TiIr2B4 (Immm)

This crystal was modelled from TiCo2B4 (Immm) by replacing Co by Ir.

Structure relaxed by r2SCAN in the program VASP. Also run on that structure: RPA@r2SCAN (VASP). Relaxed separately: the machine-learned potential PET-OMat-S.

Computing times, on virtual CPUs of a shared Intel Xeon server
Method | k-points | One run
r2SCAN (VASP) | 12×12×12 | not given
r2SCAN (GPAW) | 12×12×12 | 20 min on 8 CPUs
MS-PBEl (VASP) | 12×12×12 | not given
revTPSS (VASP) | 12×12×12 | not given
RPA@r2SCAN (VASP) | n/a | not given
PET-OMat-S | n/a | under 1 s on 1 CPU
PBEsol+DMFT (w2dynamics) | 12×12×12 | not given
One run is the wall time to compute the 7-atom cell from scratch, at fixed geometry with those k-points, plus any analysis of its bands, orbitals and charges, which differs between methods. The RPA's time for a cell covers about twenty starts of its program, on the primitive cell and several k-meshes, which count as one run. DMFT's k-points and times are for primitive cells, which can have fewer atoms, and one run covers its bands and all the iterations of its loop.

The RPA's numerical error is about 5 meV per atom in a crystal with a clear gap and 15 in one without, or at times three times that, so it doesn't resolve smaller differences. The density of states is a broadened average over interpolated bands, and can be 20% or more from the value at the Fermi level itself.

Orthorhombic, Immm (No. 71), with a = 3.177 Å, b = 3.310 Å, c = 12.685 Å
B 4i (0, 0, 0.4307), 4j (0, 1/2, 0.1455)
Ti 2a (0, 0, 0)
Ir 4j (1/2, 0, 0.1821)

At 0 K, PET-OMat-S finds no imaginary vibration in a supercell of 28 atoms.

Method | Formation energy (eV/atom) | Volume per atom (Å³) | Bulk modulus (GPa) | Density of states at E_F (states/eV per atom)
r2SCAN | −0.530 | 9.53 | n/a | 0.27
RPA@r2SCAN | −0.476 | n/a | n/a | n/a
PET-OMat-S | −0.468 | 9.56 | 282 | n/a

It has no band gap in r2SCAN, and the states at the Fermi level are mainly Ir d and Ti d. Dynamical mean-field theory (PBEsol+DMFT in w2dynamics; U = 3.7 eV and J = 0.57 eV on Ti d) describes the paramagnet at 600 K. Such results depend on U and J. The paramagnet is a Fermi liquid. It has a mass enhancement of 1.0 and no large unscreened d moment.